Relaxed structures: PbSiBi2

In PbSiBi2, every Bi atom was replaced by P, As or Sb. Each began in the structure of PbSiBi2, and the atoms and the lattice relaxed within its symmetry.

PbSiAs2 (P3m1), unstable to distortion according to a learned potential, relaxed in PBEsol (VASP):
{"group": "P3m1", "cell": {"a": 4.366, "c": 6.443}, "sites": [["As", "1a", 0, 0, 0.3214], ["As", "1b", "1/3", "2/3", 0.9691], ["Pb", "1b", "1/3", "2/3", 0.5104], ["Si", "1a", 0, 0, 0.9491]]}

PbSiSb2 (P3m1), unstable to distortion according to a learned potential, relaxed in PBEsol (VASP):
{"group": "P3m1", "cell": {"a": 4.675, "c": 6.737}, "sites": [["Pb", "1b", "1/3", "2/3", 0.5192], ["Sb", "1a", 0, 0, 0.3239], ["Sb", "1b", "1/3", "2/3", 0.9825], ["Si", "1a", 0, 0, 0.9244]]}

PbSiSb2 (P3m1), held on the lattice of PbSiBi2, relaxed in PBEsol (VASP):
{"group": "P3m1", "cell": {"a": 4.732, "c": 6.83}, "sites": [["Pb", "1b", "1/3", "2/3", 0.5148], ["Sb", "1a", 0, 0, 0.3261], ["Sb", "1b", "1/3", "2/3", 0.9742], ["Si", "1a", 0, 0, 0.9349]]}
